Cubic IrGe2 from first principles

IrGe2 was built from IrSn2 (Fm-3m) by replacing Sn by Pb, then replacing Pb by Ge.

The geometry is from r2SCAN (VASP, 500 eV cutoff) under symmetry constraints. Single-point runs followed with RPA@r2SCAN (VASP). Values from the hybrid HSE06 (VASP) and PBEsol (GPAW) follow a separate relaxation.

Computing times, on virtual CPUs of a shared AMD EPYC server
Method | k-points | One run
r2SCAN (VASP) | 10×10×10 | not given
PBEsol (GPAW) | 10×10×10 | 26 s on 2 CPUs
LAK (VASP) | 10×10×10 | not given
HSE06 (VASP) | 8×8×8 | not given
sX-LDA (VASP) | 8×8×8 | not given
RPA@r2SCAN (VASP) | n/a | not given
One run is the wall time to compute the 3-atom cell from scratch, at fixed geometry with those k-points, plus any analysis of its bands, orbitals and charges, which differs between methods. HSE06 (VASP) takes its exact exchange from every second k-point along each axis. sX-LDA (VASP) takes its exact exchange from every second k-point along each axis. The RPA's time for a cell covers about twenty starts of its program, on the primitive cell and several k-meshes, which count as one run.

The RPA's numerical error is about 5 meV per atom in a crystal with a clear gap and 15 in one without, or at times three times that, so it doesn't resolve smaller differences. The Fermi velocity is from interpolated bands, which at times puts it 10 to 20% too low. HSE06 tends to make a metal's bands too wide and its moments too large, so a GGA is often nearer to measurement. The density of states is a broadened average over interpolated bands, and can be 20% or more from the value at the Fermi level itself.

The crystal is cubic (Fm-3m). Its primitive cell in fractional coordinates:
a, b, c = 4.187, 4.187, 4.187 Å; α, β, γ = 60°, 60°, 60°
Ge 0.25 0.25 0.25
Ge 0.75 0.75 0.75
Ir 0 0 0

At 0 K, PBEsol finds no imaginary vibration at the zone centre.

Property | r2SCAN | HSE06 | PBEsol | RPA@r2SCAN
Formation energy (eV/atom) | −0.235 | −0.308 | −0.273 | −0.158
Volume per atom (Å³) | 17.30 | 17.23 | 17.16 | n/a
Bulk modulus (GPa) | 158 | n/a | 159 | n/a
Density of states at E_F (states/eV per atom) | 0.40 | 0.35 | 0.41 | n/a
Shear modulus (GPa) | 26 | n/a | 26 | n/a
Debye temperature from elasticity (K) | 202 | n/a | 202 | n/a
Highest phonon at Γ (cm⁻¹) | n/a | n/a | 184 | n/a
Mean Fermi velocity (10⁵ m/s) | 7.5 | 8.9 | 7.2 | n/a

It has no band gap in r2SCAN, and the states at the Fermi level are mainly Ir d and Ge p. It has none in HSE06 or sX-LDA either. Local-orbital vdW-DF2 in the program SIESTA disagrees on the volume per atom, giving 19.70 Å³. BLYP in the program VASP disagrees on the volume per atom, giving 19.03 Å³.